TaV3O10 (P1)

This crystal was derived from Ta2O5 (C2/c) by replacing 75% of the Ta by V in an ordered pattern.

HSE06: hybrid DFT, gave the structure
r2SCAN: meta-GGA DFT, relaxed for itself
PET-OMat-S+D3(BJ): machine-learned potential, relaxed for itself

Computing times, on virtual CPUs of a shared AMD EPYC server
Method | k-points | One run
HSE06 | 4×4×4 | 2 min on 2 CPUs
r2SCAN | 5×5×5 | 2.3 min on 1 CPU
PET-OMat-S+D3(BJ) | n/a | under 1 s on 1 CPU
One run is the wall time to compute the 14-atom cell from scratch, at fixed geometry with those k-points, plus any analysis of its bands, orbitals and charges, which differs between methods. Semilocal runs correct the energies, forces and stresses of HSE06 for a coarse k-mesh, and a single run's time leaves them out.

The HSE06 k-mesh is coarse, which can put its gap about 0.05 eV off.

The crystal is triclinic (P1). Its primitive cell in fractional coordinates:
a, b, c = 6.593, 6.49, 5.398 Å; α, β, γ = 101.99°, 102.79°, 42.35°
O 0.8802 0.1176 0.757
O 0.1284 0.8832 0.2509
O 0.6672 0.5557 0.4937
O 0.3442 0.4288 0.5292
O 0.4607 0.3167 0.0055
O 0.5468 0.6744 0.9979
O 0.1411 0.261 0.1292
O 0.8654 0.72 0.8667
O 0.7157 0.8688 0.3766
O 0.2415 0.1447 0.6317
V 0.9093 0.3912 0.7414
V 0.622 0.123 0.7416
V 0.3897 0.8934 0.2433
Ta 0.0878 0.6214 0.2353

Ta has 6 O at 1.86 to 2.15 Å.

Method | Band gap (eV) | Formation energy (eV/atom) | Volume per atom (Å³) | Bulk modulus (GPa)
HSE06 | 3.32 | −2.423 | 10.81 | n/a
r2SCAN | 2.14 | −2.587 | 10.75 | n/a
PET-OMat-S+D3(BJ) | n/a | n/a | 10.88 | 117

In HSE06 the gap is indirect.

At 0 K, HSE06 finds no imaginary vibration at the zone centre.